Relaxed structures: AgNi2VS4

A uniaxial stress strained AgNi2VS4 along [110]. Positive strain is tensile. The atoms and the rest of the lattice relaxed, so that the only stress is the imposed one.

AgNi2VS4 (P-42m), spin-polarized, relaxed in r2SCAN+rVV10:
{"group": "P-42m", "cell": {"a": 5.291, "c": 5.752}, "sites": [["Ag", "1a", 0, 0, 0], ["Ni", "2f", 0, 0.5, 0.5], ["S", "4n", 0.2498, 0.2498, 0.2942], ["V", "1c", 0, 0, 0.5]]}

AgNi2VS4 (P-42m), spin-polarized, relaxed in HSE06:
{"group": "P-42m", "cell": {"a": 5.471, "c": 5.904}, "sites": [["Ag", "1a", 0, 0, 0], ["Ni", "2f", 0, 0.5, 0.5], ["S", "4n", 0.2389, 0.2389, 0.3001], ["V", "1c", 0, 0, 0.5]]}

AgNi2VS4 (P-42m), -1.2% uniaxial strain along [110], spin-polarized, relaxed in r2SCAN:
{"group": "Cmm2", "cell": {"a": 7.457, "b": 7.612, "c": 5.817}, "sites": [["Ag", "2a", 0, 0, 0.9993], ["Ni", "4c", 0.25, 0.25, 0.5039], ["S", "4d", 0.2497, 0, 0.7016], ["S", "4e", 0, 0.2458, 0.2961], ["V", "2a", 0, 0, 0.4976]]}

AgNi2VS4 (P-42m), -1.2% uniaxial strain along [110], spin-polarized, relaxed in PBEsol:
{"group": "Cmm2", "cell": {"a": 7.345, "b": 7.493, "c": 5.695}, "sites": [["Ag", "2a", 0, 0, 0.9992], ["Ni", "4c", 0.25, 0.25, 0.5037], ["S", "4d", 0.2472, 0.5, 0.7061], ["S", "4e", 0, 0.2491, 0.2917], ["V", "2a", 0, 0, 0.4976]]}

AgNi2VS4 (P-42m), -1.2% uniaxial strain along [110], spin-polarized, relaxed in r2SCAN+rVV10:
{"group": "Cmm2", "cell": {"a": 7.393, "b": 7.555, "c": 5.757}, "sites": [["Ag", "2a", 0, 0, 0.9992], ["Ni", "4c", 0.25, 0.25, 0.5044], ["S", "4d", 0.2481, 0.5, 0.7046], ["S", "4e", 0, 0.248, 0.2928], ["V", "2a", 0, 0, 0.4972]]}

AgNi2VS4 (P-42m), -1.2% uniaxial strain along [110], spin-polarized, relaxed in HSE06:
{"group": "Cmm2", "cell": {"a": 7.644, "b": 7.793, "c": 5.91}, "sites": [["Ag", "2a", 0, 0, 0.9988], ["Ni", "4c", 0.25, 0.25, 0.5029], ["S", "4d", 0.2419, 0, 0.6991], ["S", "4e", 0, 0.2366, 0.299], ["V", "2a", 0, 0, 0.4993]]}

AgNi2VS4 (P-42m), +1.2% uniaxial strain along [110], spin-polarized, relaxed in r2SCAN:
{"group": "Cmm2", "cell": {"a": 7.479, "b": 7.638, "c": 5.807}, "sites": [["Ag", "2a", 0, 0, 0.9993], ["Ni", "4c", 0.25, 0.25, 0.5039], ["S", "4d", 0.2493, 0, 0.7011], ["S", "4e", 0, 0.2454, 0.2966], ["V", "2a", 0, 0, 0.4976]]}

AgNi2VS4 (P-42m), +1.2% uniaxial strain along [110], spin-polarized, relaxed in PBEsol:
{"group": "Cmm2", "cell": {"a": 7.376, "b": 7.524, "c": 5.68}, "sites": [["Ag", "2a", 0, 0, 0.9991], ["Ni", "4c", 0.25, 0.25, 0.5037], ["S", "4d", 0.2476, 0.5, 0.7054], ["S", "4e", 0, 0.2486, 0.2925], ["V", "2a", 0, 0, 0.4977]]}

AgNi2VS4 (P-42m), +1.2% uniaxial strain along [110], spin-polarized, relaxed in r2SCAN+rVV10:
{"group": "Cmm2", "cell": {"a": 7.411, "b": 7.572, "c": 5.748}, "sites": [["Ag", "2a", 0, 0, 0.9992], ["Ni", "4c", 0.25, 0.25, 0.5043], ["S", "4d", 0.2484, 0.5, 0.7043], ["S", "4e", 0, 0.2477, 0.2932], ["V", "2a", 0, 0, 0.4973]]}

AgNi2VS4 (P-42m), +1.2% uniaxial strain along [110], spin-polarized, relaxed in HSE06:
{"group": "Cmm2", "cell": {"a": 7.683, "b": 7.83, "c": 5.897}, "sites": [["Ag", "2a", 0, 0, 0.9988], ["Ni", "4c", 0.25, 0.25, 0.5028], ["S", "4d", 0.2411, 0, 0.6986], ["S", "4e", 0, 0.2359, 0.2995], ["V", "2a", 0, 0, 0.4993]]}

AgNi2VS4 (P-42m), +2.4% uniaxial strain along [110], spin-polarized, relaxed in r2SCAN:
{"group": "Cmm2", "cell": {"a": 7.416, "b": 7.728, "c": 5.802}, "sites": [["Ag", "2a", 0, 0, 0.9984], ["Ni", "4c", 0.25, 0.25, 0.5074], ["S", "4d", 0.2488, 0.5, 0.6999], ["S", "4e", 0, 0.2431, 0.2957], ["V", "2a", 0, 0, 0.4957]]}

AgNi2VS4 (P-42m), +2.4% uniaxial strain along [110], spin-polarized, relaxed in PBEsol:
{"group": "Cmm2", "cell": {"a": 7.315, "b": 7.613, "c": 5.674}, "sites": [["Ag", "2a", 0, 0, 0.9982], ["Ni", "4c", 0.25, 0.25, 0.5073], ["S", "4d", 0.246, 0.5, 0.704], ["S", "4e", 0, 0.2463, 0.2918], ["V", "2a", 0, 0, 0.4955]]}

AgNi2VS4 (P-42m), +2.4% uniaxial strain along [110], spin-polarized, relaxed in r2SCAN+rVV10:
{"group": "Cmm2", "cell": {"a": 7.347, "b": 7.662, "c": 5.743}, "sites": [["Ag", "2a", 0, 0, 0.9983], ["Ni", "4c", 0.25, 0.25, 0.5081], ["S", "4d", 0.2465, 0.5, 0.7029], ["S", "4e", 0, 0.2455, 0.2923], ["V", "2a", 0, 0, 0.4951]]}

AgNi2VS4 (P-42m), +2.4% uniaxial strain along [110], spin-polarized, relaxed in HSE06:
{"group": "Cmm2", "cell": {"a": 7.631, "b": 7.923, "c": 5.89}, "sites": [["Ag", "2a", 0, 0, 0.9977], ["Ni", "4c", 0.25, 0.25, 0.5056], ["S", "4d", 0.2433, 0, 0.6974], ["S", "4e", 0, 0.2331, 0.2989], ["V", "2a", 0, 0, 0.4985]]}

AgNi2VS4 (P-42m), +2.4% uniaxial strain along [110], other dimensions held, spin-polarized, relaxed in r2SCAN:
{"group": "Cmm2", "cell": {"a": 7.547, "b": 7.728, "c": 5.812}, "sites": [["Ag", "2a", 0, 0, 0.9991], ["Ni", "4c", 0.25, 0.25, 0.5041], ["S", "4d", 0.2481, 0, 0.6988], ["S", "4e", 0, 0.2433, 0.2987], ["V", "2a", 0, 0, 0.4977]]}

AgNi2VS4 (P-42m), +2.4% uniaxial strain along [110], other dimensions held, spin-polarized, relaxed in PBEsol:
{"group": "Cmm2", "cell": {"a": 7.435, "b": 7.613, "c": 5.687}, "sites": [["Ag", "2a", 0, 0, 0.9989], ["Ni", "4c", 0.25, 0.25, 0.5042], ["S", "4d", 0.2489, 0.5, 0.7029], ["S", "4e", 0, 0.2465, 0.2947], ["V", "2a", 0, 0, 0.4975]]}

AgNi2VS4 (P-42m), +2.4% uniaxial strain along [110], other dimensions held, spin-polarized, relaxed in r2SCAN+rVV10:
{"group": "Cmm2", "cell": {"a": 7.482, "b": 7.662, "c": 5.752}, "sites": [["Ag", "2a", 0, 0, 0.999], ["Ni", "4c", 0.25, 0.25, 0.5045], ["S", "4d", 0.2498, 0.5, 0.7019], ["S", "4e", 0, 0.2455, 0.2954], ["V", "2a", 0, 0, 0.4973]]}

AgNi2VS4 (P-42m), +2.4% uniaxial strain along [110], other dimensions held, spin-polarized, relaxed in HSE06:
{"group": "Cmm2", "cell": {"a": 7.737, "b": 7.923, "c": 5.904}, "sites": [["Ag", "2a", 0, 0, 0.9987], ["Ni", "4c", 0.25, 0.25, 0.5034], ["S", "4d", 0.24, 0, 0.697], ["S", "4e", 0, 0.2336, 0.3007], ["V", "2a", 0, 0, 0.4991]]}
